Relaxed structures: Ga3Al3P4As2

One point defect at a time was put into Ga3Al3P4As2: P vacancy (site 1 of 4); Ga vacancy (site 1 of 3). The perfect cell has 48 atoms. Its lattice was held, and the atoms relaxed.

A neutral P vacancy (site 1 of 4) in Ga3Al3P4As2 (P3m1), 48-atom cell, spin-polarized, relaxed in r2SCAN:
{"group": "P3m1", "cell": {"a": 7.826, "c": 19.169}, "sites": [["Al", "1a", 0, 0, 0.4997], ["Al", "1b", "1/3", "2/3", 0.3325], ["Al", "1b", "1/3", "2/3", 0.8369], ["Al", "3d", 0.0001, 0.5, 0.4997], ["Al", "3d", 0.3292, 0.1646, 0.8393], ["Al", "3d", 0.3326, 0.1663, 0.3348], ["As", "1c", "2/3", "1/3", 0.2906], ["As", "1c", "2/3", "1/3", 0.796], ["As", "3d", 0.1653, 0.3306, 0.2875], ["As", "3d", 0.1665, 0.333, 0.7922], ["Ga", "1a", 0, 0, 0.0187], ["Ga", "1c", "2/3", "1/3", 0.1629], ["Ga", "1c", "2/3", "1/3", 0.6662], ["Ga", "3d", 0.1666, 0.3331, 0.6642], ["Ga", "3d", 0.1668, 0.3335, 0.1586], ["Ga", "3d", 0.5011, 0.0023, 0.999], ["P", "1a", 0, 0, 0.6235], ["P", "1b", "1/3", "2/3", 0.4582], ["P", "1b", "1/3", "2/3", 0.9602], ["P", "3d", 0.3257, 0.1629, 0.9636], ["P", "3d", 0.333, 0.1665, 0.459], ["P", "3d", 0.5004, 0.0007, 0.624], ["P", "3d", 0.5009, 0.0017, 0.1219]]}

A neutral P vacancy (site 1 of 4) in Ga3Al3P4As2 (P3m1), 48-atom cell, spin-polarized, relaxed in PBEsol:
{"group": "P3m1", "cell": {"a": 7.812, "c": 19.14}, "sites": [["Al", "1a", 0, 0, 0.4998], ["Al", "1b", "1/3", "2/3", 0.3318], ["Al", "1b", "1/3", "2/3", 0.8372], ["Al", "3d", 0.0002, 0.5001, 0.4997], ["Al", "3d", 0.3283, 0.1641, 0.84], ["Al", "3d", 0.3325, 0.1662, 0.3348], ["As", "1c", "2/3", "1/3", 0.2902], ["As", "1c", "2/3", "1/3", 0.7967], ["As", "3d", 0.165, 0.33, 0.2866], ["As", "3d", 0.1665, 0.333, 0.792], ["Ga", "1a", 0, 0, 0.0217], ["Ga", "1c", "2/3", "1/3", 0.1624], ["Ga", "1c", "2/3", "1/3", 0.6666], ["Ga", "3d", 0.1653, 0.3305, 0.1575], ["Ga", "3d", 0.1666, 0.3331, 0.664], ["Ga", "3d", 0.5014, 0.0028, 0.9988], ["P", "1a", 0, 0, 0.6236], ["P", "1b", "1/3", "2/3", 0.4579], ["P", "1b", "1/3", "2/3", 0.9606], ["P", "3d", 0.3237, 0.1619, 0.9645], ["P", "3d", 0.3329, 0.1665, 0.459], ["P", "3d", 0.5005, 0.0009, 0.6241], ["P", "3d", 0.5009, 0.0017, 0.1216]]}

A neutral Ga vacancy (site 1 of 3) in Ga3Al3P4As2 (P3m1), 48-atom cell, spin-polarized, relaxed in r2SCAN:
{"group": "P3m1", "cell": {"a": 7.826, "c": 19.169}, "sites": [["Al", "1a", 0, 0, 0.5001], ["Al", "1b", "1/3", "2/3", 0.3349], ["Al", "1b", "1/3", "2/3", 0.8372], ["Al", "3d", 0.0003, 0.5001, 0.4998], ["Al", "3d", 0.3329, 0.1665, 0.8387], ["Al", "3d", 0.3334, 0.1667, 0.3357], ["As", "1c", "2/3", "1/3", 0.2909], ["As", "1c", "2/3", "1/3", 0.7913], ["As", "3d", 0.1662, 0.3324, 0.2904], ["As", "3d", 0.1666, 0.3331, 0.7919], ["Ga", "1c", "2/3", "1/3", 0.1629], ["Ga", "1c", "2/3", "1/3", 0.6637], ["Ga", "3d", 0.1666, 0.3332, 0.1616], ["Ga", "3d", 0.1667, 0.3334, 0.664], ["Ga", "3d", 0.5004, 0.0008, 0.0003], ["P", "1a", 0, 0, 0.1241], ["P", "1a", 0, 0, 0.6238], ["P", "1b", "1/3", "2/3", 0.4591], ["P", "1b", "1/3", "2/3", 0.9606], ["P", "3d", 0.0003, 0.5002, 0.6235], ["P", "3d", 0.3331, 0.1666, 0.4597], ["P", "3d", 0.3347, 0.1674, 0.9612], ["P", "3d", 0.5, 0, 0.1234]]}

A neutral Ga vacancy (site 1 of 3) in Ga3Al3P4As2 (P3m1), 48-atom cell, spin-polarized, relaxed in PBEsol:
{"group": "P3m1", "cell": {"a": 7.812, "c": 19.14}, "sites": [["Al", "1a", 0, 0, 0.5003], ["Al", "1b", "1/3", "2/3", 0.333], ["Al", "1b", "1/3", "2/3", 0.8386], ["Al", "3d", 0.0005, 0.5003, 0.4998], ["Al", "3d", 0.3309, 0.1654, 0.8416], ["Al", "3d", 0.333, 0.1665, 0.3354], ["As", "1c", "2/3", "1/3", 0.2904], ["As", "1c", "2/3", "1/3", 0.7942], ["As", "3d", 0.1655, 0.331, 0.2885], ["As", "3d", 0.1664, 0.3328, 0.7926], ["Ga", "1c", "2/3", "1/3", 0.1621], ["Ga", "1c", "2/3", "1/3", 0.6655], ["Ga", "3d", 0.1637, 0.3275, 0.159], ["Ga", "3d", 0.1667, 0.3334, 0.6645], ["Ga", "3d", 0.5019, 0.0038, 0.9997], ["P", "1a", 0, 0, 0.1133], ["P", "1a", 0, 0, 0.6243], ["P", "1b", "1/3", "2/3", 0.4582], ["P", "1b", "1/3", "2/3", 0.9618], ["P", "3d", 0.0002, 0.5001, 0.123], ["P", "3d", 0.3222, 0.1611, 0.9646], ["P", "3d", 0.3329, 0.1665, 0.4598], ["P", "3d", 0.5, 0.0001, 0.6241]]}
